Relaxed structures: Sc6ZrS8

In Sc6ZrS8, one S atom in 32 (6-fold site) was replaced by Cl or Se. All runs used one cell of 60 atoms, in which the atoms and the lattice relaxed.

Sc6ZrS8 (Fm-3m), relaxed in r2SCAN:
{"group": "Fm-3m", "cell": {"a": 10.378}, "sites": [["S", "8c", 0.25, 0.25, 0.25], ["S", "24e", 0, 0, 0.2535], ["Sc", "24d", 0, 0.25, 0.25], ["Zr", "4a", 0, 0, 0]]}

Sc6ZrS8 (Fm-3m), relaxed in PBEsol:
{"group": "Fm-3m", "cell": {"a": 10.244}, "sites": [["S", "8c", 0.25, 0.25, 0.25], ["S", "24e", 0, 0, 0.2557], ["Sc", "24d", 0, 0.25, 0.25], ["Zr", "4a", 0, 0, 0]]}

Sc6ZrS8 (Fm-3m), relaxed in r2SCAN+D3(BJ)+SOC:
{"group": "Fm-3m", "cell": {"a": 10.314}, "sites": [["S", "8c", 0.25, 0.25, 0.25], ["S", "24e", 0, 0, 0.2545], ["Sc", "24d", 0, 0.25, 0.25], ["Zr", "4a", 0, 0, 0]]}

Sc6ZrS8 (Fm-3m), relaxed in HSE06:
{"group": "Fm-3m", "cell": {"a": 10.327}, "sites": [["S", "8c", 0.25, 0.25, 0.25], ["S", "24e", 0, 0, 0.2546], ["Sc", "24d", 0, 0.25, 0.25], ["Zr", "4a", 0, 0, 0]]}

Cl substituting for S (6-fold site) in Sc6ZrS8 (Fm-3m), 1 in 32, relaxed in r2SCAN:
{"group": "P-43m", "cell": {"a": 10.392}, "sites": [["Cl", "1b", 0.5, 0.5, 0.5], ["S", "1a", 0, 0, 0], ["S", "3c", 0, 0.5, 0.5], ["S", "3d", 0, 0, 0.5], ["S", "12i", 0.0011, 0.2499, 0.7501], ["S", "12i", 0.2511, 0.2511, 0.5049], ["Sc", "6f", 0, 0, 0.2448], ["Sc", "6g", 0.2344, 0.5, 0.5], ["Sc", "12h", 0, 0.2539, 0.5], ["Zr", "4e", 0.2532, 0.2532, 0.2532]]}

Cl substituting for S (6-fold site) in Sc6ZrS8 (Fm-3m), 1 in 32, relaxed in PBEsol:
{"group": "P-43m", "cell": {"a": 10.254}, "sites": [["Cl", "1b", 0.5, 0.5, 0.5], ["S", "1a", 0, 0, 0], ["S", "3c", 0, 0.5, 0.5], ["S", "3d", 0, 0, 0.5], ["S", "12i", 0.0031, 0.2499, 0.7501], ["S", "12i", 0.251, 0.251, 0.5075], ["Sc", "6f", 0, 0, 0.2459], ["Sc", "6g", 0.236, 0.5, 0.5], ["Sc", "12h", 0, 0.2525, 0.5], ["Zr", "4e", 0.2536, 0.2536, 0.2536]]}

Cl substituting for S (6-fold site) in Sc6ZrS8 (Fm-3m), 1 in 32, relaxed in r2SCAN+D3(BJ)+SOC:
{"group": "P-43m", "cell": {"a": 10.326}, "sites": [["Cl", "1b", 0.5, 0.5, 0.5], ["S", "1a", 0, 0, 0], ["S", "3c", 0, 0.5, 0.5], ["S", "3d", 0, 0, 0.5], ["S", "12i", 0.0021, 0.2499, 0.7501], ["S", "12i", 0.251, 0.251, 0.5061], ["Sc", "6f", 0, 0, 0.2455], ["Sc", "6g", 0.2353, 0.5, 0.5], ["Sc", "12h", 0, 0.2532, 0.5], ["Zr", "4e", 0.2535, 0.2535, 0.2535]]}

Cl substituting for S (6-fold site) in Sc6ZrS8 (Fm-3m), 1 in 32, relaxed in HSE06:
{"group": "P-43m", "cell": {"a": 10.344}, "sites": [["Cl", "1b", 0.5, 0.5, 0.5], ["S", "1a", 0, 0, 0], ["S", "3c", 0, 0.5, 0.5], ["S", "3d", 0, 0, 0.5], ["S", "12i", 0.0005, 0.25, 0.75], ["S", "12i", 0.251, 0.251, 0.5066], ["Sc", "6f", 0, 0, 0.2422], ["Sc", "6g", 0.2337, 0.5, 0.5], ["Sc", "12h", 0, 0.2542, 0.5], ["Zr", "4e", 0.2551, 0.2551, 0.2551]]}

Se substituting for S (6-fold site) in Sc6ZrS8 (Fm-3m), 1 in 32, relaxed in r2SCAN:
{"group": "P-43m", "cell": {"a": 10.4}, "sites": [["S", "1a", 0, 0, 0], ["S", "3c", 0, 0.5, 0.5], ["S", "3d", 0, 0, 0.5], ["S", "12i", 0.003, 0.2499, 0.7501], ["S", "12i", 0.2498, 0.2498, 0.5031], ["Sc", "6f", 0, 0, 0.2472], ["Sc", "6g", 0.241, 0.5, 0.5], ["Sc", "12h", 0, 0.2525, 0.5], ["Se", "1b", 0.5, 0.5, 0.5], ["Zr", "4e", 0.2501, 0.2501, 0.2501]]}

Se substituting for S (6-fold site) in Sc6ZrS8 (Fm-3m), 1 in 32, relaxed in PBEsol:
{"group": "P-43m", "cell": {"a": 10.264}, "sites": [["S", "1a", 0, 0, 0], ["S", "3c", 0, 0.5, 0.5], ["S", "3d", 0, 0, 0.5], ["S", "12i", 0.0052, 0.2499, 0.7501], ["S", "12i", 0.2499, 0.2499, 0.5053], ["Sc", "6f", 0, 0, 0.2478], ["Sc", "6g", 0.2414, 0.5, 0.5], ["Sc", "12h", 0, 0.2518, 0.5], ["Se", "1b", 0.5, 0.5, 0.5], ["Zr", "4e", 0.2501, 0.2501, 0.2501]]}

Se substituting for S (6-fold site) in Sc6ZrS8 (Fm-3m), 1 in 32, relaxed in r2SCAN+D3(BJ)+SOC:
{"group": "P-43m", "cell": {"a": 10.335}, "sites": [["S", "1a", 0, 0, 0], ["S", "3c", 0, 0.5, 0.5], ["S", "3d", 0, 0, 0.5], ["S", "12i", 0.0041, 0.2499, 0.7501], ["S", "12i", 0.2498, 0.2498, 0.504], ["Sc", "6f", 0, 0, 0.2475], ["Sc", "6g", 0.2413, 0.5, 0.5], ["Sc", "12h", 0, 0.2522, 0.5], ["Se", "1b", 0.5, 0.5, 0.5], ["Zr", "4e", 0.25, 0.25, 0.25]]}

Se substituting for S (6-fold site) in Sc6ZrS8 (Fm-3m), 1 in 32, relaxed in HSE06:
{"group": "P-43m", "cell": {"a": 10.352}, "sites": [["S", "1a", 0, 0, 0], ["S", "3c", 0, 0.5, 0.5], ["S", "3d", 0, 0, 0.5], ["S", "12i", 0.0037, 0.2499, 0.7501], ["S", "12i", 0.2498, 0.2498, 0.5036], ["Sc", "6f", 0, 0, 0.2449], ["Sc", "6g", 0.2397, 0.5, 0.5], ["Sc", "12h", 0, 0.2545, 0.5], ["Se", "1b", 0.5, 0.5, 0.5], ["Zr", "4e", 0.2501, 0.2501, 0.2501]]}
